Crystal record: CrIBr2 (C2)

CrIBr2 was built from CrI3 (C2/m) by replacing 66.7% of the I by Br in an ordered pattern.

How was it computed?
The geometry is from r2SCAN+rVV10 (our DFT code, 500 eV cutoff) under symmetry constraints. Single-point runs followed with the hybrid HSE06 (our DFT code). Values from rVV10 (our DFT code) follow a separate relaxation.

Computing times, on virtual CPUs of a shared AMD EPYC server
Method | k-points | One run
r2SCAN+rVV10 (our DFT code) | 5×5×4 | 97 s on 2 CPUs
r2SCAN+rVV10 (VASP) | 5×5×4 | not given
rVV10 (our DFT code) | 5×5×4 | 2.1 min on 1 CPU
r2SCAN (our DFT code) | 5×5×4 | 1.9 min on 1 CPU
HSE06 (our DFT code) | 3×3×2 | 2.3 min on 1 CPU
PBE0 (our DFT code) | 3×3×2 | 2.8 min on 1 CPU
PBEsol+DMFT (w2dynamics) | 6×6×6 | not given
One run is the wall time to compute the 8-atom cell from scratch, at fixed geometry with those k-points, plus any analysis of its bands, orbitals and charges, which differs between methods. DMFT's k-points and times are for primitive cells, which can have fewer atoms, and one run covers its bands and all the iterations of its loop.

Spin-orbit coupling is left out of the properties listed below, though the crystal holds I. The formation energy's elemental references include the Br2 molecule and the I2 molecule. Bulk CrIBr2 was computed with parallel spins. At its relaxed geometry under rVV10, the lower of two antiparallel starts ends within 15 meV per magnetic atom, so the true order is left open.

Where are the atoms?
Monoclinic, C2 (No. 5), with a = 6.570 Å, b = 11.187 Å, c = 6.726 Å, β = 106.1°
Cr 2a (0, 0.1629, 0), 2a (0, 0.8341, 0)
Br 4c (0.206, 0.9981, 0.223), 4c (0.239, 0.6765, 0.212)
I 4c (0.242, 0.3269, 0.251)

What does the calculation predict?
Band gap (eV): r2SCAN+rVV10 gives 1.51, HSE06 gives 2.23, rVV10 gives 1.12
Formation energy (eV/atom): r2SCAN+rVV10 gives −1.178, rVV10 gives −0.974
Spin moment per atom (μB): r2SCAN+rVV10 gives 0.75, HSE06 gives 0.75, rVV10 gives 0.75
Volume per atom (Å³): r2SCAN+rVV10 gives 29.68, rVV10 gives 29.90

In r2SCAN+rVV10 the valence edge is mainly I p and Br p; the conduction edge is mainly Cr d. PBE0 typically makes a semiconductor's gap 0.5 eV too wide. The hybrid PBE0 in our DFT code disagrees on the band gap, giving 2.94 eV. Dynamical mean-field theory (PBEsol+DMFT in w2dynamics; U = 5.7 eV and J = 0.7 eV on Cr d; a static U of 3 eV on Br p and 3 eV on I p) describes the paramagnet at 600 K. Such results depend on U and J, and a gap is typically 0.6 eV off. The paramagnet is an insulator, whose states are 46% Cr d just below the gap and 56% just above. It has a gap of about 1.6 eV and unscreened d moments of up to 3.2 μB.

What is known of its stability?
At 0 K, rVV10 finds no imaginary vibration at the zone centre. Its r2SCAN+rVV10 energy of mixing from CrI3 and CrBr3 in the C2/m structure is +12 meV/atom.